ZrRu2Zn (P4/mmm)

ZrRu2Zn was built from ZrIr2Zn (P4/mmm) by replacing Ir by Ru.

Structure relaxed by r2SCAN in a DFT program. Relaxed separately: the hybrid HSE06, PBEsol and the machine-learned potential SevenNet-0.

Computing times, on virtual CPUs of a shared AMD EPYC server
Method | k-points | One run
r2SCAN | 10×10×11 | 34 s on 1 CPU
PBEsol | 10×10×11 | 25 s on 1 CPU
r2SCAN+SOC | 10×10×11 | 81 s on 1 CPU
HSE06 | 8×8×9 | 45 s on 4 CPUs
HSE12s | 8×8×9 | 49 s on 4 CPUs
SevenNet-0 | n/a | under 1 s on 1 CPU
One run is the wall time to compute the 4-atom cell from scratch, at fixed geometry with those k-points, plus any analysis of its bands, orbitals and charges, which differs between methods.

The Fermi velocity is from interpolated bands, which at times puts it 10 to 20% too low. HSE06 tends to make a metal's bands too wide and its moments too large, so a GGA is often nearer to measurement. The density of states is a broadened average over interpolated bands, and can be 20% or more from the value at the Fermi level itself.

Tetragonal, P4/mmm (No. 123), with a = 4.308 Å, c = 3.279 Å
Zn 1c (1/2, 1/2, 0)
Zr 1a (0, 0, 0)
Ru 2e (0, 1/2, 1/2)

Property | r2SCAN | HSE06 | PBEsol | SevenNet-0
Formation energy (eV/atom) | −0.343 | −0.423 | −0.285 | −0.277
Volume per atom (Å³) | 15.21 | 15.11 | 14.93 | 15.90
Bulk modulus (GPa) | n/a | 196 | 201 | 156
Density of states at E_F (states/eV per atom) | 1.05 | 0.59 | 1.13 | n/a
Shear modulus (GPa) | n/a | 86 | 70 | 32
Debye temperature from elasticity (K) | n/a | 399 | 360 | 248
Highest phonon at Γ (cm⁻¹) | 235 | 235 | 239 | 191
Mean Fermi velocity (10⁵ m/s) | 3.2 | 5.0 | 3.0 | n/a

It has no band gap in r2SCAN, and the states at the Fermi level are mainly Ru d. It has none in HSE06 or HSE12s either.

At 0 K, r2SCAN finds no imaginary vibration at the zone centre.